Relaxed structures: Ta2SiGe

In Ta2SiGe, every Si atom was replaced by C or Al. Each began in the structure of Ta2SiGe, and the atoms and the lattice relaxed within its symmetry.

Ta2GeC (Immm), relaxed in PBE (VASP):
{"group": "Immm", "cell": {"a": 3.002, "b": 5.322, "c": 7.644}, "sites": [["C", "2d", 0, 0.5, 0], ["Ge", "2b", 0, 0.5, 0.5], ["Ta", "4i", 0, 0, 0.3099]]}

Ta2AlGe (Immm), unstable to distortion according to a learned potential, relaxed in PBE (VASP):
{"group": "Immm", "cell": {"a": 3.467, "b": 4.627, "c": 8.424}, "sites": [["Al", "2d", 0, 0.5, 0], ["Ge", "2b", 0, 0.5, 0.5], ["Ta", "4i", 0, 0, 0.244]]}

Ta2AlGe (Immm), held on the lattice of Ta2SiGe, relaxed in r2SCAN (VASP):
{"group": "Immm", "cell": {"a": 3.591, "b": 4.755, "c": 7.571}, "sites": [["Al", "2d", 0, 0.5, 0], ["Ge", "2b", 0, 0.5, 0.5], ["Ta", "4i", 0, 0, 0.2447]]}

Ta2AlGe (Immm), held on the lattice of Ta2SiGe, relaxed in PBE (VASP):
{"group": "Immm", "cell": {"a": 3.6, "b": 4.782, "c": 7.643}, "sites": [["Al", "2c", 0, 0, 0.5], ["Ge", "2a", 0, 0, 0], ["Ta", "4j", 0, 0.5, 0.2556]]}
